Orthorhombic Pb3Cd2Se2Te3 from first principles

Pb3Cd2Se2Te3 was modelled from Pb3Hg2Se2Te3 (Immm; itself made from PbTe by substitution) by replacing Hg by Cd.

How was it computed?
Structure relaxed by r2SCAN in the program VASP. Also run on that structure: the hybrid HSE06 (VASP). Relaxed separately: PBEsol (VASP).

Computing times, on virtual CPUs of a shared AMD EPYC server
Method | k-points | One run
r2SCAN (VASP) | 7×7×7 | not given
r2SCAN (GPAW) | 7×7×7 | 48 min on 8 CPUs
PBEsol (VASP) | 7×7×7 | not given
OFR2 (VASP) | 7×7×7 | not given
HSE06 (VASP) | 4×4×4 | not given
One run is the wall time to compute the 10-atom cell from scratch, at fixed geometry with those k-points, plus any analysis of its bands, orbitals and charges, which differs between methods.

A machine-learned potential finds that this structure, once disturbed, distorts and gains at least 14 meV per atom. Spin-orbit coupling is left out of the properties listed below, though the crystal holds Pb and Te.

Where are the atoms?
data_Pb3Cd2Se2Te3
_symmetry_space_group_name_H-M 'Immm'
_symmetry_Int_Tables_number 71
_cell_length_a 4.31
_cell_length_b 6.396
_cell_length_c 21.897
_cell_angle_alpha 90
_cell_angle_beta 90
_cell_angle_gamma 90
loop_
_atom_site_label
_atom_site_fract_x
_atom_site_fract_y
_atom_site_fract_z
Se1 0 0 0.2899
Te1 0 0 0.1116
Te2 0 0 0.5
Cd1 0.5 0 0.209
Pb1 0 0.5 0.11
Pb2 0.5 0 0

What is known of its stability?
At 0 K, the machine-learned potential MACE-MPA-0 finds it unstable, with imaginary vibration at the zone centre (down to 80i cm⁻¹).

What does the calculation predict?
Property | r2SCAN | HSE06 | PBEsol
Band gap (eV) | 0.44 | 0.68 | 0.09
Formation energy (eV/atom) | −0.517 | n/a | −0.370
Volume per atom (Å³) | 30.18 | n/a | 29.04
Harmonic-mean electron mass (m_e) | 0.203 | n/a | n/a
Harmonic-mean hole mass (m_e) | 0.34 | n/a | n/a

In r2SCAN the gap is indirect; the valence edge is mainly Te p and Pb s; the conduction edge is mainly Pb p and Cd s.